Relaxed structures from a DFT study of Ru on Nb's site in LiNbO3 (R3c)

They can include metastable forms and reference structures, such as a clean host or a free molecule. Learned potentials proposed many of the starting structures, and made any amorphous part.

A periodic cell (Li16Nb15O48Ru, charge -3), relaxed in HSE06:
80
Lattice="-5.1376 -8.8986 0 -10.2753 0 0 -5.1376 -2.9662 -9.2559" pbc="T T T"
Li -5.137 -2.967 -9.202
Nb -17.963 -10.377 -8.582
Nb -12.87 -10.365 -8.568
Nb -15.397 -5.964 -8.574
Nb -10.275 -5.93 -8.518
O -14.522 -10.583 -7.673
O -9.247 -10.605 -7.659
O -17.328 -8.836 -7.663
O -12.204 -8.84 -7.673
O -14.403 -7.289 -7.664
O -6.798 -6.158 -7.676
O -11.917 -6.116 -7.655
O -9.608 -4.425 -7.651
O -11.819 -2.808 -7.677
O -6.761 -2.717 -7.66
O -9.307 -7.262 -7.65
O -14.842 -4.501 -7.637
Li -15.419 -8.909 -6.987
Li -10.288 -9.015 -6.92
Li -12.925 -4.382 -6.917
Li -7.6 -4.421 -6.935
Ru -5.14 -2.967 -6.421
Nb -12.856 -7.423 -6.233
Nb -7.687 -7.42 -6.25
Nb -10.28 -2.955 -6.235
O -8.351 -5.906 -5.356
O -11.251 -4.288 -5.358
O -16.07 -10.338 -5.347
O -10.869 -10.268 -5.253
O -13.838 -8.753 -5.343
O -8.674 -8.715 -5.345
O -16.332 -7.612 -5.34
O -11.221 -7.599 -5.348
O -13.498 -5.93 -5.344
O -8.665 -3.146 -5.341
O -6.214 -4.246 -5.229
O -13.731 -3.247 -5.25
Li -5.121 -5.861 -4.658
Li -7.653 -1.53 -4.679
Li -2.629 -1.501 -4.669
Li -10.274 -5.936 -4.589
Nb -10.335 -8.995 -3.996
Nb -7.594 -4.47 -4
Nb -12.892 -4.336 -3.988
Nb -15.412 -8.896 -3.905
O -9.647 -7.374 -3.057
O -11.841 -5.753 -3.057
O -9.345 -4.662 -3.056
O -11.948 -9.102 -2.992
O -6.77 -9.084 -3.025
O -14.754 -7.398 -3.02
O -6.692 -5.801 -2.995
O -4.205 -4.687 -3
O -12.178 -2.897 -2.992
O -7.101 -2.919 -2.983
O -9.31 -1.318 -3.016
O -4.121 -1.307 -2.999
Li -5.14 -2.97 -2.371
Li -12.793 -7.364 -2.349
Li -7.776 -7.401 -2.342
Li -10.254 -3.03 -2.347
Nb -10.275 -5.928 -1.744
Nb -5.147 -5.924 -1.604
Nb -7.687 -1.484 -1.62
Nb -2.575 -1.487 -1.599
O -11.28 -7.235 -0.754
O -8.64 -6.147 -0.751
O -13.489 -8.873 -0.705
O -8.356 -8.858 -0.718
O -6.117 -7.251 -0.709
O -13.781 -6.136 -0.707
O -10.908 -4.409 -0.748
O -5.779 -4.41 -0.709
O -8.712 -2.785 -0.699
O -3.571 -2.799 -0.708
O -11.224 -1.665 -0.698
O -6.069 -1.695 -0.702
Li -10.296 -8.845 -0.029
Li -12.792 -4.458 -0.032
Li -7.732 -4.483 -0.038

A periodic cell (Li16Nb15O48Ru, net moment 3 μB), relaxed in DD-RSH-CAM:
80
Lattice="-5.1376 -8.8986 0 -10.2753 0 0 -5.1376 -2.9662 -9.2559" pbc="T T T"
Nb -17.983 -10.383 -8.538
Nb -12.836 -10.382 -8.537
Nb -15.409 -5.924 -8.538
Nb -10.273 -5.931 -8.538
O -14.463 -10.619 -7.665
O -17.37 -8.868 -7.659
O -12.234 -8.867 -7.663
O -14.406 -7.219 -7.661
O -9.272 -7.222 -7.656
O -11.896 -6.167 -7.662
O -6.758 -6.172 -7.673
O -9.662 -4.421 -7.654
O -11.836 -2.771 -7.668
O -9.322 -10.633 -7.624
O -14.821 -4.418 -7.611
O -6.691 -2.759 -7.616
Li -15.41 -8.901 -6.963
Li -10.274 -8.925 -6.953
Li -7.681 -4.45 -6.953
Li -12.855 -4.439 -6.95
Ru -5.139 -2.962 -6.302
Nb -12.847 -7.416 -6.23
Nb -7.702 -7.415 -6.231
Nb -10.278 -2.958 -6.23
O -10.87 -10.386 -5.359
O -16.03 -10.342 -5.355
O -13.857 -8.707 -5.353
O -8.298 -5.887 -5.36
O -11.31 -4.24 -5.358
O -6.129 -4.216 -5.352
O -8.713 -8.699 -5.345
O -11.231 -7.665 -5.347
O -16.362 -7.64 -5.344
O -13.455 -5.903 -5.347
O -13.848 -3.189 -5.349
O -8.671 -3.192 -5.333
Li -7.725 -10.376 -4.67
Li -15.397 -5.904 -4.681
Li -7.695 -1.501 -4.681
Li -10.262 -5.929 -4.643
Nb -15.41 -8.896 -3.911
Nb -10.273 -8.917 -3.924
Nb -12.859 -4.439 -3.923
Nb -7.684 -4.438 -3.925
O -11.899 -9.145 -3.045
O -6.759 -9.127 -3.034
O -14.795 -7.389 -3.025
O -9.675 -7.395 -3.035
O -11.845 -5.723 -3.034
O -6.693 -5.738 -3.04
O -9.315 -4.695 -3.044
O -4.191 -4.689 -3.029
O -12.239 -2.927 -3.041
O -7.099 -2.935 -3.021
O -9.276 -1.293 -3.028
O -4.13 -1.288 -3.024
Li -7.716 -7.419 -2.361
Li -10.263 -2.982 -2.362
Li -12.829 -7.41 -2.348
Li -5.133 -2.97 -2.35
Nb -10.273 -5.926 -1.603
Nb -5.144 -5.93 -1.599
Nb -7.706 -1.476 -1.6
Nb -2.565 -1.484 -1.599
O -13.462 -8.861 -0.716
O -8.311 -8.87 -0.709
O -11.297 -7.215 -0.725
O -6.149 -7.226 -0.714
O -13.81 -6.164 -0.697
O -8.663 -6.17 -0.71
O -10.879 -4.411 -0.723
O -5.755 -4.416 -0.723
O -8.718 -2.76 -0.707
O -3.578 -2.773 -0.721
O -11.226 -1.706 -0.704
O -6.092 -1.706 -0.713
Li -15.41 -8.889 -0.035
Li -10.271 -8.887 -0.029
Li -12.836 -4.45 -0.024
Li -7.709 -4.439 -0.024

A periodic cell (Li16Nb15O48Ru, charge -1, net moment 2 μB), relaxed in DD-RSH-CAM:
80
Lattice="-5.1376 -8.8986 0 -10.2753 0 0 -5.1376 -2.9662 -9.2559" pbc="T T T"
Nb -17.967 -10.369 -8.557
Nb -15.408 -5.941 -8.552
Nb -12.833 -10.375 -8.536
Nb -10.27 -5.932 -8.528
O -14.459 -10.617 -7.664
O -17.353 -8.855 -7.668
O -12.229 -8.863 -7.661
O -14.403 -7.239 -7.671
O -9.28 -7.23 -7.652
O -11.9 -6.158 -7.661
O -6.767 -6.176 -7.687
O -11.826 -2.765 -7.676
O -9.301 -10.605 -7.645
O -14.823 -4.449 -7.622
O -9.655 -4.422 -7.647
O -6.675 -2.749 -7.612
Li -15.411 -8.9 -6.968
Li -10.276 -8.951 -6.916
Li -7.644 -4.451 -6.925
Li -12.873 -4.42 -6.945
Ru -5.107 -2.955 -6.356
Nb -12.851 -7.406 -6.225
Nb -7.703 -7.418 -6.228
Nb -10.28 -2.96 -6.224
O -16.038 -10.337 -5.357
O -13.855 -8.709 -5.35
O -13.482 -5.899 -5.352
O -8.316 -5.9 -5.365
O -11.314 -4.244 -5.364
O -10.873 -10.308 -5.296
O -8.693 -8.701 -5.341
O -16.354 -7.635 -5.342
O -11.241 -7.625 -5.346
O -6.196 -4.23 -5.293
O -13.847 -3.196 -5.349
O -8.687 -3.173 -5.322
Li -7.742 -10.385 -4.675
Li -5.146 -5.881 -4.691
Li -7.669 -1.505 -4.676
Li -10.255 -5.931 -4.613
Nb -10.318 -8.988 -3.965
Nb -7.608 -4.436 -3.964
Nb -15.41 -8.896 -3.911
Nb -12.881 -4.424 -3.936
O -9.696 -7.396 -3.051
O -11.866 -5.713 -3.051
O -9.314 -4.711 -3.062
O -11.925 -9.133 -3.012
O -6.759 -9.125 -3.03
O -14.792 -7.391 -3.021
O -6.691 -5.76 -3.011
O -4.205 -4.684 -3.024
O -12.241 -2.922 -3.043
O -7.106 -2.931 -2.991
O -9.285 -1.293 -3.025
O -4.126 -1.29 -3.007
Li -7.751 -7.423 -2.372
Li -10.25 -3.017 -2.369
Li -12.817 -7.398 -2.337
Li -5.138 -2.966 -2.342
Nb -10.238 -5.935 -1.671
Nb -5.149 -5.934 -1.597
Nb -7.703 -1.476 -1.597
Nb -2.569 -1.485 -1.599
O -13.469 -8.864 -0.708
O -8.308 -8.873 -0.698
O -11.298 -7.204 -0.746
O -6.136 -7.235 -0.7
O -13.801 -6.156 -0.709
O -8.647 -6.187 -0.717
O -10.864 -4.418 -0.748
O -5.755 -4.418 -0.715
O -8.719 -2.765 -0.705
O -3.579 -2.776 -0.717
O -11.227 -1.709 -0.71
O -6.09 -1.708 -0.704
Li -15.399 -8.898 -0.012
Li -10.28 -8.869 -0.036
Li -12.809 -4.453 -0.032
Li -7.717 -4.45 -0.028

A periodic cell (Li16Nb15O48Ru, charge -2, net moment 1 μB), relaxed in DD-RSH-CAM:
80
Lattice="-5.1376 -8.8986 0 -10.2753 0 0 -5.1376 -2.9662 -9.2559" pbc="T T T"
Li -10.273 -11.851 -9.235
Nb -17.957 -10.361 -8.559
Nb -12.861 -10.37 -8.556
Nb -15.408 -5.946 -8.552
Nb -10.272 -5.931 -8.524
O -14.484 -10.606 -7.669
O -9.268 -10.59 -7.665
O -12.241 -8.854 -7.677
O -17.341 -8.844 -7.671
O -14.405 -7.241 -7.667
O -9.281 -7.232 -7.652
O -11.898 -6.151 -7.655
O -6.765 -6.173 -7.683
O -9.645 -4.423 -7.651
O -11.818 -2.768 -7.679
O -6.724 -2.734 -7.653
O -14.82 -4.457 -7.646
Li -15.413 -8.903 -6.975
Li -10.286 -8.998 -6.903
Li -12.905 -4.374 -6.902
Li -7.606 -4.424 -6.921
Ru -5.134 -2.957 -6.382
Nb -12.848 -7.408 -6.225
Nb -7.712 -7.419 -6.224
Nb -10.271 -2.967 -6.225
O -16.036 -10.345 -5.35
O -13.855 -8.715 -5.351
O -11.237 -7.63 -5.352
O -8.333 -5.916 -5.359
O -11.271 -4.259 -5.362
O -10.875 -10.281 -5.283
O -8.686 -8.717 -5.347
O -16.359 -7.636 -5.34
O -13.482 -5.92 -5.342
O -6.217 -4.284 -5.259
O -13.737 -3.241 -5.284
O -8.669 -3.166 -5.332
Li -5.133 -5.871 -4.673
Li -7.648 -1.514 -4.69
Li -2.618 -1.517 -4.698
Li -10.274 -5.934 -4.569
Nb -10.325 -9.001 -3.964
Nb -12.908 -4.356 -3.966
Nb -7.584 -4.442 -3.973
Nb -15.413 -8.896 -3.914
O -9.691 -7.399 -3.065
O -11.839 -5.713 -3.062
O -9.323 -4.714 -3.062
O -11.93 -9.131 -3.005
O -6.758 -9.118 -3.028
O -14.789 -7.392 -3.025
O -6.698 -5.77 -2.99
O -4.206 -4.681 -3.012
O -12.214 -2.912 -3
O -7.096 -2.928 -2.999
O -9.289 -1.295 -3.021
O -4.131 -1.304 -3.004
Li -12.789 -7.361 -2.351
Li -7.78 -7.407 -2.356
Li -10.241 -3.042 -2.368
Li -5.14 -2.97 -2.333
Nb -10.274 -5.919 -1.718
Nb -5.147 -5.935 -1.597
Nb -7.709 -1.472 -1.597
Nb -2.563 -1.485 -1.598
O -11.309 -7.207 -0.764
O -10.868 -4.409 -0.751
O -13.476 -8.875 -0.705
O -8.322 -8.867 -0.719
O -6.128 -7.234 -0.703
O -13.797 -6.151 -0.715
O -8.663 -6.189 -0.745
O -5.754 -4.417 -0.709
O -8.718 -2.775 -0.717
O -3.578 -2.772 -0.709
O -11.23 -1.687 -0.694
O -6.095 -1.712 -0.702
Li -10.297 -8.842 -0.037
Li -12.791 -4.456 -0.032
Li -7.732 -4.48 -0.038

A periodic cell (Li16Nb15O48Ru, charge -3), relaxed in DD-RSH-CAM:
80
Lattice="-5.1376 -8.8986 0 -10.2753 0 0 -5.1376 -2.9662 -9.2559" pbc="T T T"
Li -5.14 -2.962 -9.163
Nb -17.957 -10.359 -8.565
Nb -12.875 -10.369 -8.561
Nb -15.399 -5.963 -8.562
Nb -10.275 -5.931 -8.521
O -14.511 -10.595 -7.669
O -9.255 -10.576 -7.697
O -12.232 -8.854 -7.67
O -17.333 -8.836 -7.667
O -14.399 -7.269 -7.665
O -6.769 -6.175 -7.679
O -11.899 -6.145 -7.653
O -14.807 -4.501 -7.679
O -9.642 -4.423 -7.652
O -11.824 -2.776 -7.67
O -6.772 -2.731 -7.691
O -9.287 -7.234 -7.649
Li -15.414 -8.905 -6.991
Li -10.301 -9.041 -6.898
Li -12.945 -4.354 -6.893
Li -7.571 -4.414 -6.919
Ru -5.137 -2.965 -6.427
Nb -12.849 -7.411 -6.228
Nb -7.706 -7.42 -6.232
Nb -10.272 -2.964 -6.229
O -8.681 -8.716 -5.352
O -8.337 -5.919 -5.357
O -11.25 -4.268 -5.354
O -16.04 -10.346 -5.342
O -10.888 -10.24 -5.253
O -13.847 -8.719 -5.341
O -16.357 -7.633 -5.337
O -11.237 -7.605 -5.344
O -13.488 -5.923 -5.348
O -8.666 -3.156 -5.34
O -6.23 -4.292 -5.238
O -13.701 -3.245 -5.245
Li -5.125 -5.852 -4.668
Li -7.64 -1.527 -4.693
Li -2.634 -1.513 -4.68
Li -10.276 -5.936 -4.557
Nb -10.341 -9.011 -3.983
Nb -7.574 -4.448 -3.985
Nb -12.906 -4.332 -3.981
Nb -15.413 -8.898 -3.912
O -9.672 -7.377 -3.065
O -11.83 -5.734 -3.059
O -9.333 -4.696 -3.064
O -11.931 -9.114 -2.981
O -6.758 -9.109 -3.027
O -14.783 -7.395 -3.024
O -6.699 -5.775 -2.98
O -4.206 -4.686 -3.011
O -12.196 -2.913 -2.978
O -7.094 -2.918 -3.004
O -9.295 -1.298 -3.019
O -4.122 -1.304 -3.008
Li -12.78 -7.354 -2.351
Li -10.246 -3.055 -2.354
Li -5.138 -2.969 -2.362
Li -7.796 -7.396 -2.346
Nb -10.276 -5.928 -1.75
Nb -5.144 -5.932 -1.597
Nb -7.707 -1.479 -1.6
Nb -2.566 -1.482 -1.596
O -11.301 -7.216 -0.764
O -8.657 -6.179 -0.755
O -10.875 -4.41 -0.759
O -13.476 -8.887 -0.702
O -8.342 -8.86 -0.732
O -6.118 -7.229 -0.704
O -13.783 -6.144 -0.725
O -5.752 -4.417 -0.704
O -8.715 -2.79 -0.727
O -3.579 -2.771 -0.705
O -11.239 -1.677 -0.693
O -6.094 -1.715 -0.699
Li -10.307 -8.83 -0.033
Li -12.769 -4.453 -0.034
Li -7.739 -4.505 -0.039

A periodic cell (Li16Nb15O48Ru, charge +3), relaxed in HSE06:
80
Lattice="-5.1376 -8.8986 0 -10.2753 0 0 -5.1376 -2.9662 -9.2559" pbc="T T T"
Li -7.761 -7.392 -9.236
Li -12.84 -7.344 -9.244
Nb -17.812 -10.388 -8.66
Nb -12.873 -10.32 -8.573
Nb -10.288 -5.925 -8.579
Nb -15.399 -5.889 -8.518
O -14.468 -10.625 -7.668
O -17.409 -8.891 -7.652
O -14.393 -7.224 -7.657
O -9.251 -7.191 -7.667
O -11.904 -6.187 -7.676
O -9.694 -4.392 -7.679
O -12.193 -8.894 -7.621
O -6.759 -6.131 -7.644
O -14.764 -4.385 -7.647
O -11.898 -2.801 -7.608
O -6.678 -2.787 -7.606
O -9.368 -10.765 -7.501
Li -12.801 -4.522 -7.088
Li -7.811 -4.465 -7.069
Li -15.399 -8.891 -6.904
Li -10.293 -8.666 -6.915
Ru -5.213 -2.858 -6.394
Nb -12.885 -7.398 -6.228
Nb -7.692 -7.396 -6.239
Nb -10.285 -2.96 -6.223
O -5.867 -4.174 -5.53
O -10.975 -10.435 -5.423
O -16.025 -10.336 -5.36
O -8.779 -8.681 -5.387
O -16.357 -7.642 -5.357
O -13.459 -5.845 -5.352
O -8.627 -3.226 -5.362
O -13.861 -8.707 -5.348
O -11.216 -7.652 -5.345
O -8.281 -5.835 -5.348
O -11.331 -4.257 -5.335
O -13.901 -3.002 -5.306
Li -10.292 -5.929 -4.904
Li -7.689 -10.266 -4.638
Li -15.344 -5.976 -4.578
Li -7.812 -1.496 -4.567
Nb -15.424 -8.889 -3.913
Nb -10.245 -8.787 -3.873
Nb -12.797 -4.51 -3.859
Nb -7.821 -4.457 -3.862
O -11.895 -9.109 -3.059
O -6.782 -9.127 -3.051
O -6.715 -5.72 -3.068
O -4.206 -4.678 -3.06
O -7.078 -2.921 -3.111
O -4.138 -1.319 -3.133
O -14.802 -7.363 -3.036
O -9.597 -7.351 -2.969
O -9.398 -4.623 -2.952
O -12.218 -2.946 -3.044
O -9.264 -1.293 -3.041
O -11.854 -5.805 -2.946
Li -12.903 -7.474 -2.416
Li -5.145 -2.965 -2.397
Li -7.648 -7.446 -2.318
Li -10.302 -2.862 -2.293
Nb -10.265 -5.87 -1.562
Nb -5.147 -5.918 -1.595
Nb -7.699 -1.481 -1.617
Nb -2.584 -1.497 -1.623
O -13.477 -8.852 -0.724
O -8.309 -8.869 -0.72
O -11.229 -7.287 -0.654
O -6.154 -7.244 -0.72
O -13.821 -6.185 -0.653
O -8.64 -6.116 -0.664
O -10.936 -4.442 -0.66
O -5.786 -4.407 -0.734
O -8.723 -2.771 -0.73
O -3.594 -2.791 -0.748
O -11.223 -1.729 -0.734
O -6.074 -1.696 -0.742
Li -15.427 -8.935 -0.233
Li -5.036 -0.081 -0.015

A periodic cell (Li16Nb15O48Ru, charge +2, net moment 1 μB), relaxed in HSE06:
80
Lattice="-5.1376 -8.8986 0 -10.2753 0 0 -5.1376 -2.9662 -9.2559" pbc="T T T"
Li -12.83 -7.379 -9.253
Li -10.243 -2.991 -9.247
Nb -15.432 -5.931 -8.55
Nb -10.275 -5.927 -8.566
Nb -17.974 -10.39 -8.544
Nb -12.824 -10.396 -8.526
O -14.466 -10.625 -7.655
O -17.382 -8.865 -7.656
O -14.407 -7.199 -7.652
O -9.253 -7.221 -7.674
O -11.9 -6.185 -7.677
O -9.67 -4.403 -7.671
O -9.372 -10.644 -7.619
O -12.202 -8.889 -7.631
O -6.759 -6.115 -7.632
O -14.814 -4.347 -7.626
O -11.874 -2.794 -7.637
O -6.671 -2.807 -7.613
Li -10.238 -8.833 -7.034
Li -12.805 -4.508 -6.999
Li -7.787 -4.445 -7.024
Li -15.408 -8.9 -6.926
Ru -5.097 -2.975 -6.312
Nb -12.847 -7.419 -6.233
Nb -7.704 -7.412 -6.226
Nb -10.284 -2.953 -6.23
O -10.911 -10.515 -5.444
O -16.036 -10.337 -5.355
O -13.855 -8.712 -5.358
O -8.75 -8.714 -5.364
O -16.356 -7.638 -5.352
O -13.439 -5.862 -5.367
O -5.976 -4.245 -5.421
O -8.645 -3.218 -5.351
O -13.883 -3.109 -5.407
O -11.204 -7.673 -5.339
O -8.314 -5.867 -5.344
O -11.324 -4.261 -5.346
Li -10.287 -5.917 -4.722
Li -7.681 -10.294 -4.583
Li -15.344 -5.98 -4.61
Li -7.77 -1.52 -4.597
Nb -15.41 -8.894 -3.91
Nb -10.24 -8.804 -3.879
Nb -12.789 -4.515 -3.873
Nb -7.79 -4.462 -3.882
O -11.889 -9.128 -3.075
O -6.711 -5.74 -3.062
O -4.206 -4.672 -3.088
O -12.222 -2.938 -3.062
O -7.074 -2.925 -3.093
O -4.132 -1.316 -3.108
O -6.774 -9.122 -3.042
O -14.785 -7.368 -3.045
O -9.612 -7.356 -2.972
O -11.841 -5.796 -2.979
O -9.374 -4.649 -2.979
O -9.267 -1.305 -3.038
Li -5.136 -2.967 -2.383
Li -12.873 -7.451 -2.309
Li -7.65 -7.425 -2.291
Li -10.29 -2.914 -2.307
Nb -5.148 -5.921 -1.61
Nb -7.699 -1.482 -1.608
Nb -2.582 -1.488 -1.614
Nb -10.27 -5.928 -1.516
O -13.466 -8.853 -0.735
O -8.326 -8.866 -0.718
O -11.278 -7.251 -0.67
O -6.16 -7.236 -0.73
O -13.808 -6.162 -0.703
O -8.649 -6.129 -0.656
O -10.928 -4.407 -0.665
O -5.774 -4.406 -0.738
O -8.715 -2.769 -0.711
O -3.581 -2.796 -0.746
O -11.219 -1.704 -0.723
O -6.07 -1.698 -0.733
Li -15.416 -8.892 -0.12
Li -2.622 -4.458 0

A periodic cell (Li16Nb15O48Ru, charge +1, net moment 2 μB), relaxed in HSE06:
80
Lattice="-5.1376 -8.8986 0 -10.2753 0 0 -5.1376 -2.9662 -9.2559" pbc="T T T"
Li -7.712 -7.415 -9.254
Nb -10.263 -5.933 -8.557
Nb -17.99 -10.378 -8.532
Nb -12.824 -10.38 -8.547
Nb -15.415 -5.912 -8.528
O -14.453 -10.631 -7.667
O -17.35 -8.855 -7.661
O -14.407 -7.227 -7.66
O -9.264 -7.236 -7.672
O -11.908 -6.173 -7.679
O -6.773 -6.145 -7.664
O -9.658 -4.416 -7.663
O -11.861 -2.794 -7.657
O -9.338 -10.596 -7.615
O -12.205 -8.885 -7.643
O -14.815 -4.393 -7.601
O -6.641 -2.797 -7.628
Li -10.255 -8.889 -6.955
Li -12.813 -4.511 -7.036
Li -15.408 -8.896 -6.944
Li -7.706 -4.444 -6.944
Ru -5.156 -2.932 -6.284
Nb -12.849 -7.42 -6.236
Nb -7.701 -7.413 -6.235
Nb -10.284 -2.958 -6.235
O -10.958 -10.441 -5.395
O -16.044 -10.335 -5.37
O -13.855 -8.72 -5.357
O -8.744 -8.717 -5.366
O -13.463 -5.876 -5.367
O -8.312 -5.876 -5.358
O -11.335 -4.26 -5.363
O -6.105 -4.201 -5.353
O -13.911 -3.125 -5.405
O -11.213 -7.655 -5.342
O -16.355 -7.63 -5.348
O -8.665 -3.197 -5.34
Li -10.242 -5.93 -4.664
Li -7.704 -10.321 -4.635
Li -15.396 -5.91 -4.644
Li -7.744 -1.501 -4.608
Nb -15.407 -8.894 -3.915
Nb -10.259 -8.852 -3.899
Nb -12.806 -4.51 -3.895
Nb -7.723 -4.443 -3.906
O -11.905 -9.125 -3.057
O -6.78 -9.131 -3.056
O -6.699 -5.751 -3.054
O -4.202 -4.679 -3.072
O -12.225 -2.944 -3.069
O -4.141 -1.326 -3.091
O -14.781 -7.382 -3.031
O -9.625 -7.384 -3.003
O -11.84 -5.786 -3.003
O -9.347 -4.681 -3.023
O -7.09 -2.923 -3.034
O -9.276 -1.307 -3.037
Li -5.137 -2.975 -2.367
Li -12.856 -7.447 -2.292
Li -7.672 -7.428 -2.327
Li -10.274 -2.955 -2.318
Nb -5.137 -5.924 -1.608
Nb -7.703 -1.476 -1.6
Nb -2.567 -1.491 -1.617
Nb -10.264 -5.924 -1.549
O -8.322 -8.872 -0.726
O -13.474 -8.845 -0.725
O -11.268 -7.241 -0.701
O -6.143 -7.242 -0.726
O -13.789 -6.151 -0.71
O -8.629 -6.148 -0.676
O -10.908 -4.412 -0.704
O -5.771 -4.407 -0.742
O -8.721 -2.767 -0.704
O -3.579 -2.796 -0.744
O -11.217 -1.703 -0.721
O -6.077 -1.691 -0.72
Li -15.402 -8.887 -0.045
Li -7.697 -4.413 0
Li -5.124 -0.01 -0.011

A periodic cell (Li16Nb15O48Ru, charge +3), relaxed in DD-RSH-CAM:
80
Lattice="-5.1376 -8.8986 0 -10.2753 0 0 -5.1376 -2.9662 -9.2559" pbc="T T T"
Li -7.765 -7.39 -9.226
Li -12.833 -7.35 -9.222
Nb -17.819 -10.383 -8.678
Nb -10.286 -5.914 -8.58
Nb -12.83 -10.376 -8.525
Nb -15.412 -5.893 -8.522
O -14.46 -10.65 -7.661
O -17.465 -8.893 -7.662
O -9.247 -7.164 -7.667
O -11.89 -6.199 -7.677
O -14.782 -4.371 -7.662
O -9.713 -4.387 -7.68
O -6.654 -2.77 -7.662
O -9.448 -10.794 -7.593
O -12.214 -8.891 -7.609
O -14.384 -7.189 -7.647
O -6.745 -6.15 -7.638
O -11.927 -2.775 -7.595
Li -12.814 -4.532 -7.072
Li -7.777 -4.437 -7.056
Li -15.387 -8.887 -6.886
Li -10.303 -8.63 -6.936
Ru -5.087 -2.851 -6.325
Nb -12.877 -7.411 -6.236
Nb -7.7 -7.394 -6.238
Nb -10.294 -2.956 -6.231
O -5.989 -4.13 -5.679
O -10.939 -10.479 -5.474
O -16.012 -10.339 -5.358
O -13.876 -8.684 -5.351
O -8.792 -8.664 -5.377
O -16.377 -7.671 -5.363
O -13.425 -5.852 -5.355
O -13.942 -3.079 -5.436
O -11.221 -7.667 -5.343
O -8.28 -5.848 -5.341
O -11.324 -4.249 -5.328
O -8.657 -3.239 -5.348
Li -10.292 -5.937 -4.929
Li -7.664 -10.205 -4.537
Li -15.297 -6.043 -4.518
Li -7.844 -1.507 -4.538
Nb -15.419 -8.9 -3.914
Nb -10.238 -8.754 -3.858
Nb -7.84 -4.454 -3.866
Nb -12.758 -4.548 -3.848
O -6.773 -9.15 -3.06
O -11.877 -9.127 -3.073
O -14.826 -7.368 -3.052
O -6.697 -5.684 -3.096
O -4.19 -4.698 -3.099
O -12.257 -2.95 -3.062
O -7.101 -2.919 -3.117
O -4.129 -1.285 -3.136
O -9.253 -1.28 -3.049
O -9.603 -7.339 -2.948
O -11.847 -5.808 -2.93
O -9.388 -4.635 -2.934
Li -12.929 -7.503 -2.391
Li -5.13 -2.967 -2.404
Li -7.619 -7.449 -2.294
Li -10.307 -2.849 -2.267
Nb -5.152 -5.91 -1.603
Nb -7.695 -1.487 -1.617
Nb -2.585 -1.494 -1.617
Nb -10.231 -5.866 -1.526
O -13.447 -8.849 -0.751
O -6.189 -7.197 -0.756
O -8.294 -8.868 -0.728
O -13.835 -6.205 -0.677
O -5.756 -4.397 -0.74
O -8.727 -2.752 -0.727
O -3.604 -2.769 -0.75
O -11.232 -1.748 -0.739
O -6.085 -1.704 -0.738
O -11.232 -7.273 -0.631
O -8.655 -6.116 -0.641
O -10.92 -4.438 -0.645
Li -15.425 -8.918 -0.121
Li -5.016 -0.073 -0.002

A periodic cell (Li16Nb15O48Ru, charge +2, net moment 1 μB), relaxed in DD-RSH-CAM:
80
Lattice="-5.1376 -8.8986 0 -10.2753 0 0 -5.1376 -2.9662 -9.2559" pbc="T T T"
Li -10.258 -2.994 -9.253
Li -7.734 -7.41 -9.248
Nb -10.274 -5.934 -8.576
Nb -17.976 -10.37 -8.544
Nb -12.84 -10.389 -8.536
Nb -15.409 -5.929 -8.536
O -14.454 -10.652 -7.654
O -9.362 -10.584 -7.654
O -17.386 -8.849 -7.655
O -9.232 -7.186 -7.676
O -11.89 -6.225 -7.685
O -9.72 -4.406 -7.673
O -6.666 -2.818 -7.656
O -12.203 -8.925 -7.607
O -14.391 -7.204 -7.649
O -6.74 -6.121 -7.632
O -14.786 -4.38 -7.649
O -11.893 -2.766 -7.62
Li -12.778 -4.553 -7.057
Li -7.843 -4.468 -7.052
Li -10.206 -8.804 -7.038
Li -15.414 -8.892 -6.926
Ru -5.105 -2.943 -6.431
Nb -12.845 -7.434 -6.231
Nb -7.686 -7.404 -6.232
Nb -10.293 -2.953 -6.228
O -10.981 -10.526 -5.406
O -16.018 -10.338 -5.352
O -8.757 -8.667 -5.362
O -13.407 -5.887 -5.36
O -8.275 -5.851 -5.353
O -6.003 -4.248 -5.356
O -13.913 -3.085 -5.433
O -13.865 -8.702 -5.349
O -16.363 -7.656 -5.345
O -11.209 -7.693 -5.336
O -11.342 -4.245 -5.346
O -8.674 -3.245 -5.348
Li -10.25 -5.923 -4.755
Li -7.667 -10.233 -4.554
Li -15.331 -6.016 -4.575
Li -7.805 -1.522 -4.56
Nb -15.403 -8.898 -3.911
Nb -10.243 -8.793 -3.868
Nb -12.776 -4.532 -3.869
Nb -7.8 -4.462 -3.864
O -6.765 -9.15 -3.056
O -11.873 -9.133 -3.051
O -4.2 -4.688 -3.11
O -12.252 -2.954 -3.059
O -7.104 -2.928 -3.075
O -4.129 -1.295 -3.114
O -14.81 -7.373 -3.043
O -9.618 -7.356 -2.963
O -11.836 -5.786 -2.96
O -6.712 -5.72 -3.048
O -9.374 -4.669 -2.973
O -9.253 -1.288 -3.042
Li -5.134 -2.966 -2.38
Li -12.885 -7.463 -2.286
Li -7.635 -7.437 -2.311
Li -10.29 -2.911 -2.293
Nb -5.146 -5.919 -1.612
Nb -7.697 -1.476 -1.603
Nb -2.576 -1.494 -1.614
Nb -10.271 -5.928 -1.506
O -8.302 -8.877 -0.723
O -13.443 -8.845 -0.739
O -11.272 -7.235 -0.659
O -6.167 -7.209 -0.742
O -13.811 -6.166 -0.716
O -10.901 -4.419 -0.657
O -5.751 -4.403 -0.742
O -3.596 -2.775 -0.744
O -8.722 -2.75 -0.709
O -11.231 -1.737 -0.738
O -6.088 -1.71 -0.724
O -8.654 -6.144 -0.639
Li -15.422 -8.891 -0.114
Li -7.691 -4.401 -0.001
